Computed properties of BaSrTe2O6 (R-3)

BaSrTe2O6 was built from BaSrSe2O6 (R-3) by replacing Se by Te.

Structure relaxed by r2SCAN in our DFT code. Relaxed separately: the hybrid HSE06 (our DFT code), PBEsol (our DFT code) and the machine-learned potential MACE-MPA-0+D3(BJ).

Computing times, on virtual CPUs of a shared Intel Xeon server
Method | k-points | One run
r2SCAN (our DFT code) | 5×5×5 | 2 min on 1 CPU
PBEsol (our DFT code) | 5×5×5 | 68 s on 1 CPU
r2SCAN+D4 (our DFT code) | 5×5×5 | 66 s on 1 CPU
rMS-RPBEl (VASP) | 5×5×5 | not given
HISS (our DFT code) | 3×3×3 | 86 s on 1 CPU
HSE06 (our DFT code) | 3×3×3 | 90 s on 1 CPU
MACE-MPA-0+D3(BJ) | n/a | under 1 s on 1 CPU
One run is the wall time to compute the 10-atom cell from scratch, at fixed geometry with those k-points, plus any analysis of its bands, orbitals and charges, which differs between methods. Semilocal runs correct the energies, forces and stresses of HISS (our DFT code) and HSE06 (our DFT code) for a coarse k-mesh, and a single run's time leaves them out.

Spin-orbit coupling is left out of the properties listed below, though the crystal holds Te. The HSE06 k-mesh is coarse, which can put its gap about 0.05 eV off.

The crystal is trigonal (R-3). Its primitive cell in fractional coordinates:
a, b, c = 7, 7, 7 Å; α, β, γ = 51.64°, 51.64°, 51.64°
O 0.0446 0.4903 0.7268
O 0.9554 0.5097 0.2732
O 0.4903 0.7268 0.0446
O 0.5097 0.2732 0.9554
O 0.7268 0.0446 0.4903
O 0.2732 0.9554 0.5097
Te 0.798 0.798 0.798
Te 0.202 0.202 0.202
Sr 0.5 0.5 0.5
Ba 0 0 0

Ba has 6 O at 2.82 Å; Sr has 6 O at 2.56 Å; Te has 3 O at 1.88 Å.

At 0 K, r2SCAN finds no imaginary vibration at the zone centre.

Property | Method and value
Band gap (eV) | r2SCAN gives 4.05, HSE06 gives 4.97, PBEsol gives 3.54
Formation energy (eV/atom) | r2SCAN gives −1.992, HSE06 gives −1.851, PBEsol gives −1.897, MACE-MPA-0+D3(BJ) gives −2.068
Volume per atom (Å³) | r2SCAN gives 19.48, HSE06 gives 19.58, PBEsol gives 19.05, MACE-MPA-0+D3(BJ) gives 19.55
Mean static permittivity | r2SCAN gives 10.5, PBEsol gives 11.7
Bulk modulus (GPa) | HSE06 gives 46, PBEsol gives 50, MACE-MPA-0+D3(BJ) gives 41
Harmonic-mean electron mass (m_e) | r2SCAN gives 2.473, HSE06 gives 2.720, PBEsol gives 0.886

In r2SCAN the valence edge is mainly O p.